Relaxed structures: Fe2PtPdNi8

One point defect at a time was put into Fe2PtPdNi8: Ni vacancy (site 3 of 3); Pd vacancy; Ni-on-Pt antisite. The perfect cell has 48 atoms. Its lattice was held, and the atoms relaxed.

Fe2PtPdNi8 (P4/mmm), spin-polarized, relaxed in r2SCAN:
{"group": "P4/mmm", "cell": {"a": 3.646, "c": 10.489}, "sites": [["Fe", "2g", 0, 0, 0.3385], ["Ni", "2e", 0, 0.5, 0.5], ["Ni", "2h", 0.5, 0.5, 0.3399], ["Ni", "4i", 0, 0.5, 0.1819], ["Pd", "1c", 0.5, 0.5, 0], ["Pt", "1a", 0, 0, 0]]}

Fe2PtPdNi8 (P4/mmm), spin-polarized, relaxed in PBEsol:
{"group": "P4/mmm", "cell": {"a": 3.624, "c": 10.391}, "sites": [["Fe", "2g", 0, 0, 0.3387], ["Ni", "2e", 0, 0.5, 0.5], ["Ni", "2h", 0.5, 0.5, 0.3407], ["Ni", "4i", 0, 0.5, 0.1826], ["Pd", "1c", 0.5, 0.5, 0], ["Pt", "1a", 0, 0, 0]]}

A neutral Ni vacancy (site 3 of 3) in Fe2PtPdNi8 (P4/mmm), 48-atom cell, spin-polarized, relaxed in r2SCAN:
{"group": "Imm2", "cell": {"a": 7.293, "b": 7.293, "c": 20.977}, "sites": [["Fe", "4c", 0.2427, 0, 0.4164], ["Fe", "4c", 0.2494, 0, 0.9196], ["Fe", "4c", 0.2497, 0.5, 0.0805], ["Fe", "4c", 0.2499, 0, 0.0809], ["Ni", "2a", 0, 0, 0.0002], ["Ni", "2a", 0, 0, 0.1606], ["Ni", "2a", 0, 0, 0.4987], ["Ni", "2a", 0, 0, 0.6592], ["Ni", "2a", 0, 0, 0.8411], ["Ni", "2b", 0, 0.5, 0.1596], ["Ni", "2b", 0, 0.5, 0.3416], ["Ni", "2b", 0, 0.5, 0.5004], ["Ni", "2b", 0, 0.5, 0.6596], ["Ni", "2b", 0, 0.5, 0.8411], ["Ni", "2b", 0, 0.5, 0.999], ["Ni", "4d", 0, 0.2496, 0.58], ["Ni", "4d", 0, 0.2505, 0.0801], ["Ni", "4d", 0, 0.2508, 0.4189], ["Ni", "4d", 0, 0.2511, 0.92], ["Ni", "8e", 0.2474, 0.2473, 0.8404], ["Ni", "8e", 0.2492, 0.2495, 0.1593], ["Ni", "8e", 0.2495, 0.2487, 0.4995], ["Pd", "4d", 0, 0.2478, 0.252], ["Pd", "4d", 0, 0.2506, 0.7495], ["Pt", "4c", 0.248, 0, 0.2525], ["Pt", "4c", 0.2491, 0.5, 0.2498]]}

A neutral Ni vacancy (site 3 of 3) in Fe2PtPdNi8 (P4/mmm), 48-atom cell, spin-polarized, relaxed in PBEsol:
{"group": "Imm2", "cell": {"a": 7.247, "b": 7.247, "c": 20.782}, "sites": [["Fe", "4c", 0.243, 0, 0.4166], ["Fe", "4c", 0.249, 0, 0.9196], ["Fe", "4c", 0.2495, 0.5, 0.0806], ["Fe", "4c", 0.2496, 0.5, 0.5807], ["Ni", "2a", 0, 0, 0.0004], ["Ni", "2a", 0, 0, 0.1601], ["Ni", "2a", 0, 0, 0.4992], ["Ni", "2a", 0, 0, 0.6588], ["Ni", "2a", 0, 0, 0.8412], ["Ni", "2b", 0, 0.5, 0.1592], ["Ni", "2b", 0, 0.5, 0.342], ["Ni", "2b", 0, 0.5, 0.4998], ["Ni", "2b", 0, 0.5, 0.6595], ["Ni", "2b", 0, 0.5, 0.8414], ["Ni", "2b", 0, 0.5, 0.9984], ["Ni", "4d", 0, 0.2485, 0.4188], ["Ni", "4d", 0, 0.25, 0.5797], ["Ni", "4d", 0, 0.25, 0.9203], ["Ni", "4d", 0, 0.2508, 0.0797], ["Ni", "8e", 0.2478, 0.2479, 0.841], ["Ni", "8e", 0.2488, 0.2491, 0.1591], ["Ni", "8e", 0.2492, 0.2484, 0.4995], ["Pd", "4d", 0, 0.2472, 0.2525], ["Pd", "4d", 0, 0.2502, 0.7497], ["Pt", "4c", 0.2483, 0, 0.2524], ["Pt", "4c", 0.2487, 0.5, 0.2498]]}

A neutral Pd vacancy in Fe2PtPdNi8 (P4/mmm), 48-atom cell, spin-polarized, relaxed in r2SCAN:
{"group": "I4/mmm", "cell": {"a": 7.293, "c": 20.977}, "sites": [["Fe", "16m", 0.2495, 0.2495, 0.1689], ["Ni", "4e", 0, 0, 0.1688], ["Ni", "4e", 0, 0, 0.3303], ["Ni", "8g", 0, 0.5, 0.1697], ["Ni", "16n", 0, 0.2485, 0.4094], ["Ni", "16n", 0, 0.2499, 0.2501], ["Ni", "16n", 0, 0.252, 0.0896], ["Pd", "2a", 0, 0, 0], ["Pd", "4c", 0, 0.5, 0], ["Pt", "8h", 0.2362, 0.2362, 0.5]]}

A neutral Pd vacancy in Fe2PtPdNi8 (P4/mmm), 48-atom cell, spin-polarized, relaxed in PBEsol:
{"group": "I4/mmm", "cell": {"a": 7.247, "c": 20.782}, "sites": [["Fe", "16m", 0.2493, 0.2493, 0.331], ["Ni", "4e", 0, 0, 0.1704], ["Ni", "4e", 0, 0, 0.3306], ["Ni", "8g", 0, 0.5, 0.1699], ["Ni", "16n", 0, 0.2475, 0.0911], ["Ni", "16n", 0, 0.2502, 0.2499], ["Ni", "16n", 0, 0.2512, 0.4101], ["Pd", "2b", 0, 0, 0.5], ["Pd", "4c", 0, 0.5, 0], ["Pt", "8h", 0.2359, 0.2359, 0]]}

A neutral Ni-on-Pt antisite in Fe2PtPdNi8 (P4/mmm), 48-atom cell, spin-polarized, relaxed in r2SCAN:
{"group": "I4/mmm", "cell": {"a": 7.293, "c": 20.977}, "sites": [["Fe", "4e", 0, 0, 0.1692], ["Fe", "4e", 0, 0, 0.3314], ["Fe", "8g", 0, 0.5, 0.1688], ["Ni", "2a", 0, 0, 0], ["Ni", "16m", 0.25, 0.25, 0.1696], ["Ni", "16n", 0, 0.2469, 0.0902], ["Ni", "16n", 0, 0.2502, 0.25], ["Ni", "16n", 0, 0.2506, 0.4098], ["Pd", "8h", 0.2429, 0.2429, 0], ["Pt", "2b", 0, 0, 0.5], ["Pt", "4c", 0, 0.5, 0]]}

A neutral Ni-on-Pt antisite in Fe2PtPdNi8 (P4/mmm), 48-atom cell, spin-polarized, relaxed in PBEsol:
{"group": "I4/mmm", "cell": {"a": 7.247, "c": 20.782}, "sites": [["Fe", "4e", 0, 0, 0.1694], ["Fe", "4e", 0, 0, 0.3312], ["Fe", "8g", 0, 0.5, 0.1687], ["Ni", "2a", 0, 0, 0], ["Ni", "16m", 0.25, 0.25, 0.17], ["Ni", "16n", 0, 0.2467, 0.0906], ["Ni", "16n", 0, 0.2503, 0.25], ["Ni", "16n", 0, 0.2505, 0.4095], ["Pd", "8h", 0.2433, 0.2433, 0], ["Pt", "2b", 0, 0, 0.5], ["Pt", "4c", 0, 0.5, 0]]}
